Relaxed structures: LuAu2In

In LuAu2In, one Au atom in 16 was replaced by Zn, Pd or Ag. All runs used one cell of 32 atoms, in which the atoms and the lattice relaxed.

Zn substituting for Au in LuAu2In (Fm-3m), 1 in 16, relaxed in r2SCAN:
{"group": "F-43m", "cell": {"a": 13.709}, "sites": [["Au", "4a", 0, 0, 0], ["Au", "4b", 0, 0, 0.5], ["Au", "4c", 0.25, 0.25, 0.25], ["Au", "24f", 0, 0, 0.2499], ["Au", "24g", 0.0046, 0.25, 0.75], ["In", "16e", 0.1252, 0.1252, 0.6252], ["In", "16e", 0.1258, 0.1258, 0.1258], ["Lu", "16e", 0.1238, 0.1238, 0.8762], ["Lu", "16e", 0.1252, 0.1252, 0.3748], ["Zn", "4d", 0.25, 0.25, 0.75]]}

Zn substituting for Au in LuAu2In (Fm-3m), 1 in 16, relaxed in PBE:
{"group": "F-43m", "cell": {"a": 13.85}, "sites": [["Au", "4a", 0, 0, 0], ["Au", "4b", 0, 0, 0.5], ["Au", "4c", 0.25, 0.25, 0.25], ["Au", "24f", 0, 0, 0.2498], ["Au", "24g", 0.0042, 0.25, 0.75], ["In", "16e", 0.1251, 0.1251, 0.6251], ["In", "16e", 0.1258, 0.1258, 0.1258], ["Lu", "16e", 0.1237, 0.1237, 0.8763], ["Lu", "16e", 0.1252, 0.1252, 0.3748], ["Zn", "4d", 0.25, 0.25, 0.75]]}

Pd substituting for Au in LuAu2In (Fm-3m), 1 in 16, relaxed in r2SCAN:
{"group": "F-43m", "cell": {"a": 13.702}, "sites": [["Au", "4a", 0, 0, 0], ["Au", "4b", 0, 0, 0.5], ["Au", "4c", 0.25, 0.25, 0.25], ["Au", "24f", 0, 0, 0.2507], ["Au", "24g", 0.0031, 0.25, 0.75], ["In", "16e", 0.1253, 0.1253, 0.1253], ["In", "16e", 0.1268, 0.1268, 0.6268], ["Lu", "16e", 0.1252, 0.1252, 0.8748], ["Lu", "16e", 0.1252, 0.1252, 0.3748], ["Pd", "4d", 0.25, 0.25, 0.75]]}

Pd substituting for Au in LuAu2In (Fm-3m), 1 in 16, relaxed in PBE:
{"group": "F-43m", "cell": {"a": 13.84}, "sites": [["Au", "4a", 0, 0, 0], ["Au", "4b", 0, 0, 0.5], ["Au", "4c", 0.25, 0.25, 0.25], ["Au", "24f", 0, 0, 0.2508], ["Au", "24g", 0.0025, 0.25, 0.75], ["In", "16e", 0.1252, 0.1252, 0.1252], ["In", "16e", 0.127, 0.127, 0.627], ["Lu", "16e", 0.1251, 0.1251, 0.3749], ["Lu", "16e", 0.1253, 0.1253, 0.8747], ["Pd", "4d", 0.25, 0.25, 0.75]]}

Ag substituting for Au in LuAu2In (Fm-3m), 1 in 16, relaxed in r2SCAN:
{"group": "F-43m", "cell": {"a": 13.727}, "sites": [["Ag", "4d", 0.25, 0.25, 0.75], ["Au", "4a", 0, 0, 0], ["Au", "4b", 0, 0, 0.5], ["Au", "4c", 0.25, 0.25, 0.25], ["Au", "24f", 0, 0, 0.2496], ["Au", "24g", 0.0065, 0.25, 0.75], ["In", "16e", 0.1243, 0.1243, 0.6243], ["In", "16e", 0.1264, 0.1264, 0.1264], ["Lu", "16e", 0.1228, 0.1228, 0.8772], ["Lu", "16e", 0.1255, 0.1255, 0.3745]]}

Ag substituting for Au in LuAu2In (Fm-3m), 1 in 16, relaxed in PBE:
{"group": "F-43m", "cell": {"a": 13.866}, "sites": [["Ag", "4d", 0.25, 0.25, 0.75], ["Au", "4a", 0, 0, 0], ["Au", "4b", 0, 0, 0.5], ["Au", "4c", 0.25, 0.25, 0.25], ["Au", "24f", 0, 0, 0.2498], ["Au", "24g", 0.0056, 0.25, 0.75], ["In", "16e", 0.1246, 0.1246, 0.6246], ["In", "16e", 0.1263, 0.1263, 0.1263], ["Lu", "16e", 0.1228, 0.1228, 0.8772], ["Lu", "16e", 0.1254, 0.1254, 0.3746]]}
